Relaxed structures: Sn2SSe3

A uniaxial stress strained Sn2SSe3 along [001]. Positive strain is tensile. Indices refer to the conventional cell of the ordered crystal (Pm). On the hexagonal axes of the simpler crystal in which S and Se aren't told apart, [001] is of the type <10-10>. The atoms and the rest of the lattice relaxed, so that the only stress is the imposed one.

Sn2SSe3 (Pm), +0.8% uniaxial strain along [001], relaxed in PBE+D3(BJ) (GPAW):
{"group": "Pm", "cell": {"a": 5.931, "b": 3.788, "c": 6.614, "beta": 90.06}, "sites": [["S", "1a", 0.2483, 0, 0.3311], ["Se", "1a", 0.7368, 0, 0.6647], ["Se", "1b", 0.2734, 0.5, 0.8352], ["Se", "1b", 0.7333, 0.5, 0.1692], ["Sn", "1a", 0.0009, 0, 0.0022], ["Sn", "1b", 0.0073, 0.5, 0.4977]]}

Sn2SSe3 (Pm), +1.6% uniaxial strain along [001], relaxed in PBE+D3(BJ) (GPAW):
{"group": "Pm", "cell": {"a": 5.909, "b": 3.782, "c": 6.667, "beta": 90.13}, "sites": [["S", "1a", 0.2486, 0, 0.3312], ["Se", "1a", 0.7366, 0, 0.6647], ["Se", "1b", 0.2737, 0.5, 0.8352], ["Se", "1b", 0.7329, 0.5, 0.1692], ["Sn", "1a", 0.0009, 0, 0.0022], ["Sn", "1b", 0.0073, 0.5, 0.4975]]}

Sn2SSe3 (Pm), +2.4% uniaxial strain along [001], relaxed in PBE+D3(BJ) (GPAW):
{"group": "Pm", "cell": {"a": 5.885, "b": 3.778, "c": 6.719, "beta": 90.17}, "sites": [["S", "1a", 0.2489, 0, 0.3313], ["Se", "1a", 0.7363, 0, 0.6648], ["Se", "1b", 0.2741, 0.5, 0.8351], ["Se", "1b", 0.7325, 0.5, 0.1692], ["Sn", "1a", 0.0009, 0, 0.0023], ["Sn", "1b", 0.0074, 0.5, 0.4973]]}

Sn2SSe3 (Pm), +2.4% uniaxial strain along [001], other dimensions held, relaxed in PBE+D3(BJ) (GPAW):
{"group": "Pm", "cell": {"a": 5.951, "b": 3.794, "c": 6.719, "beta": 90.02}, "sites": [["S", "1a", 0.2458, 0, 0.669], ["Se", "1a", 0.7392, 0, 0.3344], ["Se", "1b", 0.2712, 0.5, 0.1655], ["Se", "1b", 0.7356, 0.5, 0.8307], ["Sn", "1a", 0.0014, 0, 0.9977], ["Sn", "1b", 0.0068, 0.5, 0.5026]]}
